Tetragonal RbNaZnSe2 from first principles

RbNaZnSe2 was built from RbNaCdSe2 (I-4m2) by replacing Cd by Zn.

Structure relaxed by r2SCAN in the program VASP. Also run on that structure: the hybrid HSE06 (VASP).

Computing times, on virtual CPUs of a shared Intel Xeon server
Method | k-points | One run
r2SCAN (VASP) | 6×6×6 | 2.4 min on 1 CPU
TPSS (VASP) | 6×6×6 | 3.7 min on 1 CPU
mBEEF (VASP) | 6×6×6 | 3.2 min on 1 CPU
HSE06 (VASP) | 3×3×3 | 2 min on 1 CPU
RS-DDH (VASP) | 3×3×3 | 1.9 min on 1 CPU
One run is the wall time to compute the 5-atom cell from scratch, at fixed geometry with those k-points, plus any analysis of its bands, orbitals and charges, which differs between methods. One run of RS-DDH (VASP) leaves out the run for its permittivity.

For the thermal conductivity, force constants were fitted to randomly displaced supercells, with k-meshes of their own, for the phonons' Boltzmann equation with three-phonon, four-phonon and isotope scattering. The crystal is perfect, ordered and at its 0 K volume, and conduction and scattering by electrons are left out. With r2SCAN or PBEsol, half of about 90 measured crystals came within a fifth and nine in ten within a factor of 2, not counting the softest and most anharmonic, for which no value is given. Heat that tunnels between modes is added, by Wigner's formula. Where no program gave Born charges under r2SCAN, PBEsol's were used, which in eleven tests changed a value by up to 4%. Where vibrations are sensitive to thermal motion, as here, PBEsol has typically come out a sixth too low. A random alloy can conduct several times less than an ordered one, and tens of times less if its masses differ widely.

The crystal is tetragonal (I-4m2). Its primitive cell in extended XYZ format, in Å:
5
Lattice="0 -4.3468 0 -4.3468 0 0 2.1734 -2.1734 -7.145" pbc="T T T"
Na 0 -2.173 -3.572
Se -2.173 -2.173 -2.065
Se 0 -4.347 -5.08
Rb 0 0 0
Zn -2.173 -4.347 -3.572

Property | Method and value
Band gap (eV) | r2SCAN gives 1.86, HSE06 gives 2.33
Formation energy (eV/atom) | r2SCAN gives −1.088
Volume per atom (Å³) | r2SCAN gives 27.00
Mean lattice thermal conductivity at 300 K (W/(m K)) | r2SCAN gives 0.666

In r2SCAN the gap is nearly direct; the valence edge is mainly Se p; the conduction edge is mainly Zn s, Se s and Se p. LDA in the program Quantum ESPRESSO disagrees on the band gap, giving 1.15 eV.

At 0 K, PBEsol in the program VASP finds no imaginary vibration at the zone centre.